Relaxed structures: ZrTiSn2Se8

In ZrTiSn2Se8, one Sn atom in 6 (site 2 of 2) was replaced by Pb or Bi. All runs used one cell of 36 atoms, in which the atoms and the lattice relaxed.

ZrTiSn2Se8 (P3m1), relaxed in r2SCAN+D3(BJ):
{"group": "P3m1", "cell": {"a": 3.753, "c": 24.649}, "sites": [["Se", "1b", "1/3", "2/3", 0.1901], ["Se", "1b", "1/3", "2/3", 0.443], ["Se", "1b", "1/3", "2/3", 0.6811], ["Se", "1b", "1/3", "2/3", 0.934], ["Se", "1c", "2/3", "1/3", 0.0635], ["Se", "1c", "2/3", "1/3", 0.3197], ["Se", "1c", "2/3", "1/3", 0.5591], ["Se", "1c", "2/3", "1/3", 0.8095], ["Sn", "1a", 0, 0, 0.2549], ["Sn", "1a", 0, 0, 0.9987], ["Ti", "1a", 0, 0, 0.5011], ["Zr", "1a", 0, 0, 0.7453]]}

ZrTiSn2Se8 (P3m1), relaxed in rVV10:
{"group": "P3m1", "cell": {"a": 3.823, "c": 24.453}, "sites": [["Se", "1b", "1/3", "2/3", 0.189], ["Se", "1b", "1/3", "2/3", 0.4405], ["Se", "1b", "1/3", "2/3", 0.6784], ["Se", "1b", "1/3", "2/3", 0.9331], ["Se", "1c", "2/3", "1/3", 0.0675], ["Se", "1c", "2/3", "1/3", 0.3197], ["Se", "1c", "2/3", "1/3", 0.5589], ["Se", "1c", "2/3", "1/3", 0.8129], ["Sn", "1a", 0, 0, 0.0004], ["Sn", "1a", 0, 0, 0.7456], ["Ti", "1a", 0, 0, 0.4996], ["Zr", "1a", 0, 0, 0.2544]]}

ZrTiSn2Se8 (P3m1), relaxed in r2SCAN+rVV10:
{"group": "P3m1", "cell": {"a": 3.756, "c": 24.708}, "sites": [["Se", "1b", "1/3", "2/3", 0.0659], ["Se", "1b", "1/3", "2/3", 0.3186], ["Se", "1b", "1/3", "2/3", 0.557], ["Se", "1b", "1/3", "2/3", 0.81], ["Se", "1c", "2/3", "1/3", 0.1904], ["Se", "1c", "2/3", "1/3", 0.441], ["Se", "1c", "2/3", "1/3", 0.6806], ["Se", "1c", "2/3", "1/3", 0.9365], ["Sn", "1a", 0, 0, 0.0012], ["Sn", "1a", 0, 0, 0.7453], ["Ti", "1a", 0, 0, 0.499], ["Zr", "1a", 0, 0, 0.2545]]}

Pb substituting for Sn (site 2 of 2) in ZrTiSn2Se8 (P3m1), 1 in 6, relaxed in r2SCAN+D3(BJ):
{"group": "P31m", "cell": {"a": 6.52, "c": 24.622}, "sites": [["Pb", "1a", 0, 0, 0.2548], ["Se", "3c", 0, 0.3329, 0.0633], ["Se", "3c", 0, 0.3329, 0.5591], ["Se", "3c", 0, 0.3333, 0.8094], ["Se", "3c", 0, 0.3442, 0.3212], ["Se", "3c", 0, 0.6553, 0.1887], ["Se", "3c", 0, 0.6663, 0.4433], ["Se", "3c", 0, 0.6663, 0.9339], ["Se", "3c", 0, 0.6667, 0.6813], ["Sn", "1a", 0, 0, 0.9984], ["Sn", "2b", "1/3", "2/3", 0.255], ["Sn", "2b", "1/3", "2/3", 0.9986], ["Ti", "1a", 0, 0, 0.5001], ["Ti", "2b", "1/3", "2/3", 0.5018], ["Zr", "1a", 0, 0, 0.7453], ["Zr", "2b", "1/3", "2/3", 0.7453]]}

Pb substituting for Sn (site 2 of 2) in ZrTiSn2Se8 (P3m1), 1 in 6, relaxed in rVV10:
{"group": "P31m", "cell": {"a": 6.645, "c": 24.323}, "sites": [["Pb", "1a", 0, 0, 0.254], ["Se", "3c", 0, 0.3323, 0.0673], ["Se", "3c", 0, 0.333, 0.5592], ["Se", "3c", 0, 0.3333, 0.8106], ["Se", "3c", 0, 0.345, 0.3243], ["Se", "3c", 0, 0.6515, 0.1857], ["Se", "3c", 0, 0.6658, 0.9322], ["Se", "3c", 0, 0.6663, 0.441], ["Se", "3c", 0, 0.6666, 0.6797], ["Sn", "1a", 0, 0, 0.9993], ["Sn", "2b", "1/3", "2/3", 0.2553], ["Sn", "2b", "1/3", "2/3", 0.9999], ["Ti", "1a", 0, 0, 0.4991], ["Ti", "2b", "1/3", "2/3", 0.5007], ["Zr", "1a", 0, 0, 0.7452], ["Zr", "2b", "1/3", "2/3", 0.7453]]}

Pb substituting for Sn (site 2 of 2) in ZrTiSn2Se8 (P3m1), 1 in 6, relaxed in r2SCAN+rVV10:
{"group": "P31m", "cell": {"a": 6.525, "c": 24.676}, "sites": [["Pb", "1a", 0, 0, 0.2545], ["Se", "3c", 0, 0.3328, 0.0633], ["Se", "3c", 0, 0.3329, 0.559], ["Se", "3c", 0, 0.3333, 0.8095], ["Se", "3c", 0, 0.344, 0.3209], ["Se", "3c", 0, 0.6552, 0.1885], ["Se", "3c", 0, 0.6662, 0.4433], ["Se", "3c", 0, 0.6663, 0.934], ["Se", "3c", 0, 0.6667, 0.6815], ["Sn", "1a", 0, 0, 0.9984], ["Sn", "2b", "1/3", "2/3", 0.2548], ["Sn", "2b", "1/3", "2/3", 0.9987], ["Ti", "1a", 0, 0, 0.4998], ["Ti", "2b", "1/3", "2/3", 0.5019], ["Zr", "1a", 0, 0, 0.7455], ["Zr", "2b", "1/3", "2/3", 0.7455]]}

Bi substituting for Sn (site 2 of 2) in ZrTiSn2Se8 (P3m1), 1 in 6, relaxed in r2SCAN+D3(BJ):
{"group": "P31m", "cell": {"a": 6.533, "c": 24.618}, "sites": [["Bi", "1a", 0, 0, 0.2547], ["Se", "3c", 0, 0.3319, 0.0623], ["Se", "3c", 0, 0.3326, 0.5597], ["Se", "3c", 0, 0.3333, 0.8088], ["Se", "3c", 0, 0.3503, 0.3224], ["Se", "3c", 0, 0.6463, 0.1888], ["Se", "3c", 0, 0.6655, 0.9329], ["Se", "3c", 0, 0.6661, 0.4443], ["Se", "3c", 0, 0.6666, 0.681], ["Sn", "1a", 0, 0, 0.9971], ["Sn", "2b", "1/3", "2/3", 0.2559], ["Sn", "2b", "1/3", "2/3", 0.9979], ["Ti", "1a", 0, 0, 0.5011], ["Ti", "2b", "1/3", "2/3", 0.5022], ["Zr", "1a", 0, 0, 0.7449], ["Zr", "2b", "1/3", "2/3", 0.7449]]}

Bi substituting for Sn (site 2 of 2) in ZrTiSn2Se8 (P3m1), 1 in 6, relaxed in rVV10:
{"group": "P31m", "cell": {"a": 6.653, "c": 24.431}, "sites": [["Bi", "1a", 0, 0, 0.2535], ["Se", "3c", 0, 0.3314, 0.0659], ["Se", "3c", 0, 0.3321, 0.5602], ["Se", "3c", 0, 0.3334, 0.8105], ["Se", "3c", 0, 0.3503, 0.3237], ["Se", "3c", 0, 0.647, 0.185], ["Se", "3c", 0, 0.665, 0.9316], ["Se", "3c", 0, 0.665, 0.4427], ["Se", "3c", 0, 0.6668, 0.6804], ["Sn", "1a", 0, 0, 0.998], ["Sn", "2b", "1/3", "2/3", 0.2547], ["Sn", "2b", "1/3", "2/3", 0.9991], ["Ti", "1a", 0, 0, 0.4958], ["Ti", "2b", "1/3", "2/3", 0.5042], ["Zr", "1a", 0, 0, 0.7456], ["Zr", "2b", "1/3", "2/3", 0.7455]]}

Bi substituting for Sn (site 2 of 2) in ZrTiSn2Se8 (P3m1), 1 in 6, relaxed in r2SCAN+rVV10:
{"group": "P31m", "cell": {"a": 6.537, "c": 24.684}, "sites": [["Bi", "1a", 0, 0, 0.2545], ["Se", "3c", 0, 0.3322, 0.0622], ["Se", "3c", 0, 0.3326, 0.5596], ["Se", "3c", 0, 0.3333, 0.8089], ["Se", "3c", 0, 0.3503, 0.3221], ["Se", "3c", 0, 0.6463, 0.1887], ["Se", "3c", 0, 0.6658, 0.9331], ["Se", "3c", 0, 0.666, 0.4443], ["Se", "3c", 0, 0.6666, 0.6812], ["Sn", "1a", 0, 0, 0.9973], ["Sn", "2b", "1/3", "2/3", 0.2557], ["Sn", "2b", "1/3", "2/3", 0.9979], ["Ti", "1a", 0, 0, 0.5007], ["Ti", "2b", "1/3", "2/3", 0.5024], ["Zr", "1a", 0, 0, 0.7451], ["Zr", "2b", "1/3", "2/3", 0.7451]]}
